Relaxed structures: NbPt12Al3

One point defect at a time was put into NbPt12Al3: Al vacancy (site 2 of 2); Pt vacancy (site 1 of 5); Pt vacancy (site 4 of 5). The perfect cell has 32 atoms. Its lattice was held, and the atoms relaxed.

A neutral Al vacancy (site 2 of 2) in NbPt12Al3 (P4/mmm), 32-atom cell, relaxed in r2SCAN:
{"group": "I4mm", "cell": {"a": 5.541, "c": 31.216}, "sites": [["Al", "2a", 0, 0, 0.1297], ["Al", "2a", 0, 0, 0.2546], ["Al", "2a", 0, 0, 0.3707], ["Al", "2a", 0, 0, 0.6294], ["Al", "2a", 0, 0, 0.7523], ["Nb", "2a", 0, 0, 0.4977], ["Nb", "2a", 0, 0, 0.998], ["Pt", "4b", 0, 0.5, 0.1252], ["Pt", "4b", 0, 0.5, 0.2505], ["Pt", "4b", 0, 0.5, 0.374], ["Pt", "4b", 0, 0.5, 0.4995], ["Pt", "8c", 0.2482, 0.2482, 0.813], ["Pt", "8c", 0.2498, 0.2498, 0.9357], ["Pt", "8c", 0.2499, 0.2499, 0.1886], ["Pt", "8c", 0.2499, 0.2499, 0.5622]]}

A neutral Al vacancy (site 2 of 2) in NbPt12Al3 (P4/mmm), 32-atom cell, relaxed in PBEsol:
{"group": "I4mm", "cell": {"a": 5.516, "c": 31.086}, "sites": [["Al", "2a", 0, 0, 0.1292], ["Al", "2a", 0, 0, 0.2542], ["Al", "2a", 0, 0, 0.371], ["Al", "2a", 0, 0, 0.6291], ["Al", "2a", 0, 0, 0.7521], ["Nb", "2a", 0, 0, 0.4977], ["Nb", "2a", 0, 0, 0.998], ["Pt", "4b", 0, 0.5, 0.1252], ["Pt", "4b", 0, 0.5, 0.2506], ["Pt", "4b", 0, 0.5, 0.3741], ["Pt", "4b", 0, 0.5, 0.4995], ["Pt", "8c", 0.248, 0.248, 0.8132], ["Pt", "8c", 0.2496, 0.2496, 0.9358], ["Pt", "8c", 0.2498, 0.2498, 0.1886], ["Pt", "8c", 0.2499, 0.2499, 0.5621]]}

A neutral Pt vacancy (site 1 of 5) in NbPt12Al3 (P4/mmm), 32-atom cell, relaxed in r2SCAN:
{"group": "I4/mmm", "cell": {"a": 5.541, "c": 31.216}, "sites": [["Al", "4d", 0, 0.5, 0.25], ["Al", "8g", 0, 0.5, 0.129], ["Nb", "4c", 0, 0.5, 0], ["Pt", "2a", 0, 0, 0], ["Pt", "4e", 0, 0, 0.1246], ["Pt", "4e", 0, 0, 0.2502], ["Pt", "4e", 0, 0, 0.3758], ["Pt", "16m", 0.2461, 0.2461, 0.4391], ["Pt", "16m", 0.2499, 0.2499, 0.1877]]}

A neutral Pt vacancy (site 1 of 5) in NbPt12Al3 (P4/mmm), 32-atom cell, relaxed in PBEsol:
{"group": "I4/mmm", "cell": {"a": 5.516, "c": 31.086}, "sites": [["Al", "4d", 0, 0.5, 0.25], ["Al", "8g", 0, 0.5, 0.1285], ["Nb", "4c", 0, 0.5, 0], ["Pt", "2a", 0, 0, 0], ["Pt", "4e", 0, 0, 0.1245], ["Pt", "4e", 0, 0, 0.2501], ["Pt", "4e", 0, 0, 0.3758], ["Pt", "16m", 0.2462, 0.2462, 0.4392], ["Pt", "16m", 0.2499, 0.2499, 0.1877]]}

A neutral Pt vacancy (site 4 of 5) in NbPt12Al3 (P4/mmm), 32-atom cell, relaxed in r2SCAN:
31
Lattice="3.918 3.918 0 3.918 -3.918 0 0 3.918 -15.6078" pbc="T T T"
Pt 2.038 1.959 -15.568
Pt 5.798 1.959 -15.568
Nb 3.918 0.021 -15.544
Nb 3.918 3.897 -15.544
Pt 1.959 3.918 -13.643
Pt 5.877 3.918 -13.643
Pt 3.918 5.877 -13.595
Pt 2.121 1.959 -11.756
Pt 5.715 1.959 -11.756
Al 3.918 0.046 -11.619
Al 3.918 3.872 -11.619
Pt 3.918 5.877 -9.884
Pt 1.959 3.918 -9.791
Pt 5.877 3.918 -9.791
Pt 3.918 1.959 -9.645
Al 3.918 -0.01 -7.823
Pt 1.851 1.959 -7.824
Pt 5.985 1.959 -7.824
Al 3.918 3.928 -7.823
Pt 3.918 1.959 -5.981
Pt 1.959 0 -5.867
Pt 5.877 0 -5.867
Pt 3.918 -1.959 -5.78
Al 3.918 0.01 -4.027
Al 3.918 3.908 -4.027
Pt 2.043 1.959 -3.898
Pt 5.793 1.959 -3.898
Pt 3.918 -1.959 -1.967
Pt 1.959 0 -1.929
Pt 5.877 0 -1.929
Pt 3.918 1.959 -1.858

A neutral Pt vacancy (site 4 of 5) in NbPt12Al3 (P4/mmm), 32-atom cell, relaxed in PBEsol:
31
Lattice="3.9006 3.9006 0 3.9006 -3.9006 0 0 3.9006 -15.5428" pbc="T T T"
Nb 3.901 0.022 -15.485
Pt 2.011 1.95 -15.506
Pt 5.79 1.95 -15.506
Nb 3.901 3.879 -15.485
Pt 1.95 3.901 -13.59
Pt 5.851 3.901 -13.59
Pt 3.901 5.851 -13.566
Pt 2.042 1.95 -11.702
Pt 5.759 1.95 -11.702
Al 3.901 0.049 -11.585
Al 3.901 3.852 -11.585
Pt 3.901 5.851 -9.766
Pt 3.901 1.95 -9.671
Pt 1.95 3.901 -9.744
Pt 5.851 3.901 -9.744
Al 3.901 -0.009 -7.792
Pt 1.91 1.95 -7.788
Pt 5.891 1.95 -7.788
Al 3.901 3.909 -7.792
Pt 3.901 1.95 -5.895
Pt 3.901 -1.95 -5.814
Pt 1.95 0 -5.841
Pt 5.851 0 -5.841
Al 3.901 0.004 -4.002
Al 3.901 3.897 -4.002
Pt 1.987 1.95 -3.879
Pt 5.814 1.95 -3.879
Pt 3.901 -1.95 -1.933
Pt 1.95 0 -1.916
Pt 5.851 0 -1.916
Pt 3.901 1.95 -1.874
